Crystal record: FeNi6In (P4/mmm)

The starting structure is that of MnNi6Al (P4/mmm), with Mn replaced by Fe and Al replaced by In.

We optimised the atoms and lattice with plane-wave PBEsol in VASP, keeping the symmetry. For comparison we relaxed it with the machine-learned potential MACE-MPA-0.

Computing times, on virtual CPUs of a shared server
Method | k-points | One run
PBEsol (VASP) | 10×10×5 | 2.1 min on 4 CPUs
MACE-MPA-0 | n/a | under 1 s on 1 CPU
One run is the wall time to compute the 8-atom cell from scratch, at fixed geometry with those k-points, plus any analysis of its bands, orbitals and charges, which differs between methods.

The density of states is a broadened average over interpolated bands, and can be 20% or more from the value at the Fermi level itself. Bulk FeNi6In was computed with parallel spins. At its relaxed geometry under PBEsol, one antiparallel start ends within 15 meV per magnetic atom, so the true order is left open.

data_FeNi6In
_symmetry_space_group_name_H-M 'P4/mmm'
_symmetry_Int_Tables_number 123
_cell_length_a 3.599
_cell_length_b 3.599
_cell_length_c 7.115
_cell_angle_alpha 90
_cell_angle_beta 90
_cell_angle_gamma 90
loop_
_atom_site_label
_atom_site_fract_x
_atom_site_fract_y
_atom_site_fract_z
Fe1 0 0 0.5
Ni1 0.5 0.5 0
Ni2 0.5 0.5 0.5
Ni3 0 0.5 0.2691
In1 0 0 0

Property | Method and value
Formation energy (eV/atom) | PBEsol gives −0.076, MACE-MPA-0 gives −0.064
Bulk modulus (GPa) | MACE-MPA-0 gives 174
Density of states within 0.4 eV of E_F (states/eV per atom) | PBEsol gives 0.84

At 0 K, PBEsol finds no imaginary vibration at the zone centre.